Relaxed structures: ScAl6GaN8

A uniaxial stress strained ScAl6GaN8 along [0001]. Positive strain is tensile. Indices refer to the conventional cell of the ordered crystal (P3m1). The atoms and the rest of the lattice relaxed, so that the only stress is the imposed one.

ScAl6GaN8 (P3m1), relaxed in rSCAN (VASP):
{"group": "P3m1", "cell": {"a": 3.153, "c": 20.358}, "sites": [["Al", "1a", 0, 0, 0.1198], ["Al", "1a", 0, 0, 0.6284], ["Al", "1a", 0, 0, 0.8777], ["Al", "1c", "2/3", "1/3", 0.2407], ["Al", "1c", "2/3", "1/3", 0.5077], ["Al", "1c", "2/3", "1/3", 0.9988], ["Ga", "1c", "2/3", "1/3", 0.7534], ["N", "1a", 0, 0, 0.2129], ["N", "1a", 0, 0, 0.4791], ["N", "1a", 0, 0, 0.7215], ["N", "1a", 0, 0, 0.9708], ["N", "1c", "2/3", "1/3", 0.0919], ["N", "1c", "2/3", "1/3", 0.333], ["N", "1c", "2/3", "1/3", 0.6007], ["N", "1c", "2/3", "1/3", 0.8503], ["Sc", "1a", 0, 0, 0.3733]]}

ScAl6GaN8 (P3m1), +1.2% uniaxial strain along [0001], relaxed in r2SCAN (VASP):
{"group": "P3m1", "cell": {"a": 3.149, "c": 20.633}, "sites": [["Al", "1a", 0, 0, 0.12], ["Al", "1a", 0, 0, 0.6288], ["Al", "1a", 0, 0, 0.8779], ["Al", "1c", "2/3", "1/3", 0.2409], ["Al", "1c", "2/3", "1/3", 0.5081], ["Al", "1c", "2/3", "1/3", 0.9991], ["Ga", "1c", "2/3", "1/3", 0.7537], ["N", "1a", 0, 0, 0.2125], ["N", "1a", 0, 0, 0.4789], ["N", "1a", 0, 0, 0.7212], ["N", "1a", 0, 0, 0.9705], ["N", "1c", "2/3", "1/3", 0.0915], ["N", "1c", "2/3", "1/3", 0.3326], ["N", "1c", "2/3", "1/3", 0.6005], ["N", "1c", "2/3", "1/3", 0.8499], ["Sc", "1a", 0, 0, 0.3736]]}

ScAl6GaN8 (P3m1), +1.2% uniaxial strain along [0001], relaxed in PBEsol (VASP):
{"group": "P3m1", "cell": {"a": 3.153, "c": 20.612}, "sites": [["Al", "1a", 0, 0, 0.1203], ["Al", "1a", 0, 0, 0.6285], ["Al", "1a", 0, 0, 0.8776], ["Al", "1c", "2/3", "1/3", 0.2415], ["Al", "1c", "2/3", "1/3", 0.5075], ["Al", "1c", "2/3", "1/3", 0.999], ["Ga", "1c", "2/3", "1/3", 0.7535], ["N", "1a", 0, 0, 0.2131], ["N", "1a", 0, 0, 0.4782], ["N", "1a", 0, 0, 0.7214], ["N", "1a", 0, 0, 0.9705], ["N", "1c", "2/3", "1/3", 0.0918], ["N", "1c", "2/3", "1/3", 0.3335], ["N", "1c", "2/3", "1/3", 0.6003], ["N", "1c", "2/3", "1/3", 0.8495], ["Sc", "1a", 0, 0, 0.3737]]}

ScAl6GaN8 (P3m1), +2.4% uniaxial strain along [0001], relaxed in r2SCAN (VASP):
{"group": "P3m1", "cell": {"a": 3.142, "c": 20.878}, "sites": [["Al", "1a", 0, 0, 0.1202], ["Al", "1a", 0, 0, 0.6292], ["Al", "1a", 0, 0, 0.8781], ["Al", "1c", "2/3", "1/3", 0.2411], ["Al", "1c", "2/3", "1/3", 0.5084], ["Al", "1c", "2/3", "1/3", 0.9993], ["Ga", "1c", "2/3", "1/3", 0.754], ["N", "1a", 0, 0, 0.2122], ["N", "1a", 0, 0, 0.4788], ["N", "1a", 0, 0, 0.7211], ["N", "1a", 0, 0, 0.9702], ["N", "1c", "2/3", "1/3", 0.0912], ["N", "1c", "2/3", "1/3", 0.3322], ["N", "1c", "2/3", "1/3", 0.6004], ["N", "1c", "2/3", "1/3", 0.8497], ["Sc", "1a", 0, 0, 0.3739]]}

ScAl6GaN8 (P3m1), +2.4% uniaxial strain along [0001], relaxed in PBEsol (VASP):
{"group": "P3m1", "cell": {"a": 3.145, "c": 20.856}, "sites": [["Al", "1a", 0, 0, 0.1205], ["Al", "1a", 0, 0, 0.6289], ["Al", "1a", 0, 0, 0.8778], ["Al", "1c", "2/3", "1/3", 0.2418], ["Al", "1c", "2/3", "1/3", 0.5078], ["Al", "1c", "2/3", "1/3", 0.9992], ["Ga", "1c", "2/3", "1/3", 0.7538], ["N", "1a", 0, 0, 0.2128], ["N", "1a", 0, 0, 0.4781], ["N", "1a", 0, 0, 0.7212], ["N", "1a", 0, 0, 0.9701], ["N", "1c", "2/3", "1/3", 0.0914], ["N", "1c", "2/3", "1/3", 0.3332], ["N", "1c", "2/3", "1/3", 0.6001], ["N", "1c", "2/3", "1/3", 0.8492], ["Sc", "1a", 0, 0, 0.3741]]}

ScAl6GaN8 (P3m1), +3.6% uniaxial strain along [0001], relaxed in r2SCAN (VASP):
{"group": "P3m1", "cell": {"a": 3.136, "c": 21.122}, "sites": [["Al", "1a", 0, 0, 0.1203], ["Al", "1a", 0, 0, 0.6295], ["Al", "1a", 0, 0, 0.8783], ["Al", "1c", "2/3", "1/3", 0.2412], ["Al", "1c", "2/3", "1/3", 0.5087], ["Al", "1c", "2/3", "1/3", 0.9993], ["Ga", "1c", "2/3", "1/3", 0.7544], ["N", "1a", 0, 0, 0.2119], ["N", "1a", 0, 0, 0.4786], ["N", "1a", 0, 0, 0.721], ["N", "1a", 0, 0, 0.9699], ["N", "1c", "2/3", "1/3", 0.0909], ["N", "1c", "2/3", "1/3", 0.3319], ["N", "1c", "2/3", "1/3", 0.6003], ["N", "1c", "2/3", "1/3", 0.8496], ["Sc", "1a", 0, 0, 0.3741]]}

ScAl6GaN8 (P3m1), +3.6% uniaxial strain along [0001], relaxed in PBEsol (VASP):
{"group": "P3m1", "cell": {"a": 3.139, "c": 21.101}, "sites": [["Al", "1a", 0, 0, 0.1207], ["Al", "1a", 0, 0, 0.6292], ["Al", "1a", 0, 0, 0.878], ["Al", "1c", "2/3", "1/3", 0.2419], ["Al", "1c", "2/3", "1/3", 0.5082], ["Al", "1c", "2/3", "1/3", 0.9994], ["Ga", "1c", "2/3", "1/3", 0.7541], ["N", "1a", 0, 0, 0.2125], ["N", "1a", 0, 0, 0.478], ["N", "1a", 0, 0, 0.721], ["N", "1a", 0, 0, 0.9698], ["N", "1c", "2/3", "1/3", 0.0911], ["N", "1c", "2/3", "1/3", 0.3329], ["N", "1c", "2/3", "1/3", 0.6], ["N", "1c", "2/3", "1/3", 0.849], ["Sc", "1a", 0, 0, 0.3744]]}

ScAl6GaN8 (P3m1), +3.6% uniaxial strain along [0001], relaxed in rSCAN (VASP):
{"group": "P3m1", "cell": {"a": 3.132, "c": 21.09}, "sites": [["Al", "1a", 0, 0, 0.1204], ["Al", "1a", 0, 0, 0.6294], ["Al", "1a", 0, 0, 0.8783], ["Al", "1c", "2/3", "1/3", 0.2413], ["Al", "1c", "2/3", "1/3", 0.5087], ["Al", "1c", "2/3", "1/3", 0.9994], ["Ga", "1c", "2/3", "1/3", 0.7542], ["N", "1a", 0, 0, 0.212], ["N", "1a", 0, 0, 0.4787], ["N", "1a", 0, 0, 0.7209], ["N", "1a", 0, 0, 0.9699], ["N", "1c", "2/3", "1/3", 0.0909], ["N", "1c", "2/3", "1/3", 0.3321], ["N", "1c", "2/3", "1/3", 0.6002], ["N", "1c", "2/3", "1/3", 0.8494], ["Sc", "1a", 0, 0, 0.3743]]}

ScAl6GaN8 (P3m1), +3.6% uniaxial strain along [0001], other dimensions held, relaxed in r2SCAN (VASP):
{"group": "P3m1", "cell": {"a": 3.157, "c": 21.122}, "sites": [["Al", "1a", 0, 0, 0.1203], ["Al", "1a", 0, 0, 0.6294], ["Al", "1a", 0, 0, 0.8782], ["Al", "1c", "2/3", "1/3", 0.2412], ["Al", "1c", "2/3", "1/3", 0.5085], ["Al", "1c", "2/3", "1/3", 0.9993], ["Ga", "1c", "2/3", "1/3", 0.7542], ["N", "1a", 0, 0, 0.2121], ["N", "1a", 0, 0, 0.4787], ["N", "1a", 0, 0, 0.7211], ["N", "1a", 0, 0, 0.9701], ["N", "1c", "2/3", "1/3", 0.0911], ["N", "1c", "2/3", "1/3", 0.3321], ["N", "1c", "2/3", "1/3", 0.6004], ["N", "1c", "2/3", "1/3", 0.8497], ["Sc", "1a", 0, 0, 0.3737]]}

ScAl6GaN8 (P3m1), +3.6% uniaxial strain along [0001], other dimensions held, relaxed in PBEsol (VASP):
{"group": "P3m1", "cell": {"a": 3.162, "c": 21.101}, "sites": [["Al", "1a", 0, 0, 0.1206], ["Al", "1a", 0, 0, 0.629], ["Al", "1a", 0, 0, 0.8779], ["Al", "1c", "2/3", "1/3", 0.2419], ["Al", "1c", "2/3", "1/3", 0.508], ["Al", "1c", "2/3", "1/3", 0.9993], ["Ga", "1c", "2/3", "1/3", 0.7539], ["N", "1a", 0, 0, 0.2127], ["N", "1a", 0, 0, 0.478], ["N", "1a", 0, 0, 0.7211], ["N", "1a", 0, 0, 0.97], ["N", "1c", "2/3", "1/3", 0.0913], ["N", "1c", "2/3", "1/3", 0.3331], ["N", "1c", "2/3", "1/3", 0.6], ["N", "1c", "2/3", "1/3", 0.8491], ["Sc", "1a", 0, 0, 0.374]]}
